Relaxed structures: InAlBP3

In InAlBP3, a fraction x of the In atoms was replaced by Ga. Every composition used one cell of 12 atoms with 2 of these sites, and the atoms and the lattice relaxed.

InGaAl2B2P6 (P1), relaxed in PBEsol (VASP):
12
Lattice="-3.8599 1.8116 -4.7516 -6.1297 -1.814 0.052 -2.2679 3.6238 4.8032" pbc="T T T"
P -7.103 1.795 -2.17
Ga -9.39 1.805 -1.472
P -3.801 1.878 -0.062
Al -0.048 0.02 -0.028
Al -6.172 1.793 0.027
P -9.97 3.551 -0.042
P -7.028 3.632 1.171
P -6.917 -0.009 1.345
B -2.75 1.821 1.613
B -8.936 3.615 1.622
P -3.141 3.64 2.571
In -5.561 3.624 3.198

GaAlBP3 (P1), relaxed in r2SCAN (VASP):
12
Lattice="-3.8241 1.8025 -4.6887 -6.0597 -1.8032 0.0412 -2.2351 3.6057 4.7302" pbc="T T T"
P -7.041 1.802 -2.144
Ga -9.307 1.802 -1.494
P -3.744 1.803 -0.156
P -9.804 3.605 -0.115
Al -6.096 1.802 0.023
P -6.856 0 1.28
P -6.856 3.605 1.28
B -2.754 1.803 1.557
B -8.814 3.605 1.599
P -3.217 3.606 2.545
Ga -5.482 3.605 3.194
Al -2.271 3.606 4.711

GaAlBP3 (started in P1), relaxed in PBEsol (VASP):
{"group": "Cm", "cell": {"a": 12.076, "b": 3.587, "c": 5.227, "beta": 115.54}, "sites": [["Al", "2a", 0.0039, 0, 0.0028], ["B", "2a", 0.1672, 0.5, 0.6618], ["Ga", "2a", 0.3286, 0, 0.3264], ["P", "2a", 0.0178, 0.5, 0.2991], ["P", "2a", 0.1672, 0, 0.8667], ["P", "2a", 0.3153, 0.5, 0.5931]]}
